Relaxed structures: SbGaS2Te

In SbGaS2Te, every Sb atom was replaced by Al, As or Bi. Each began in the structure of SbGaS2Te, and the atoms and the lattice relaxed within its symmetry.

SbGaS2Te (Imm2), unstable to distortion according to a learned potential, relaxed in PBEsol (GPAW):
{"group": "Imm2", "cell": {"a": 7.124, "b": 8.906, "c": 9.152}, "sites": [["Ga", "4c", 0.2132, 0.5, 0.5891], ["S", "4c", 0.2238, 0.5, 0.3357], ["S", "4d", 0, 0.2934, 0.6072], ["Sb", "4d", 0, 0.2091, 0.8712], ["Te", "2a", 0, 0, 0.2616], ["Te", "2b", 0, 0.5, 0.9988]]}

AlGaS2Te (Imm2), relaxed in PBEsol (GPAW):
{"group": "Imm2", "cell": {"a": 7.054, "b": 7.064, "c": 10.108}, "sites": [["Al", "4c", 0.2167, 0, 0.8367], ["Ga", "4d", 0, 0.275, 0.0924], ["S", "4c", 0.2454, 0.5, 0.1135], ["S", "4d", 0, 0.2427, 0.8637], ["Te", "2a", 0, 0, 0.2571], ["Te", "2b", 0, 0.5, 0.497]]}

AsGaS2Te (Imm2), unstable to distortion according to a learned potential, relaxed in PBEsol (GPAW):
{"group": "Imm2", "cell": {"a": 7.08, "b": 8.146, "c": 9.134}, "sites": [["As", "4d", 0, 0.2054, 0.8607], ["Ga", "4c", 0.2168, 0.5, 0.5916], ["S", "4c", 0.2238, 0.5, 0.339], ["S", "4d", 0, 0.2758, 0.6146], ["Te", "2a", 0, 0, 0.2656], ["Te", "2b", 0, 0.5, 0.9893]]}

BiGaS2Te (Imm2), unstable to distortion according to a learned potential, relaxed in PBEsol (GPAW):
{"group": "Imm2", "cell": {"a": 6.943, "b": 7.254, "c": 12.209}, "sites": [["Bi", "4d", 0, 0.2583, 0.1556], ["Ga", "4c", 0.2121, 0.5, 0.42], ["S", "4c", 0.244, 0.5, 0.6121], ["S", "4d", 0, 0.2555, 0.4053], ["Te", "2a", 0, 0, 0.7848], ["Te", "2b", 0, 0.5, 0.9624]]}

AsGaS2Te (Imm2), held on the lattice of SbGaS2Te, relaxed in PBEsol (GPAW):
{"group": "Imm2", "cell": {"a": 7.124, "b": 8.906, "c": 9.152}, "sites": [["As", "4d", 0, 0.2147, 0.8575], ["Ga", "4c", 0.2194, 0.5, 0.5952], ["S", "4c", 0.2474, 0.5, 0.3432], ["S", "4d", 0, 0.293, 0.6127], ["Te", "2a", 0, 0, 0.2725], ["Te", "2b", 0, 0.5, 0.9773]]}
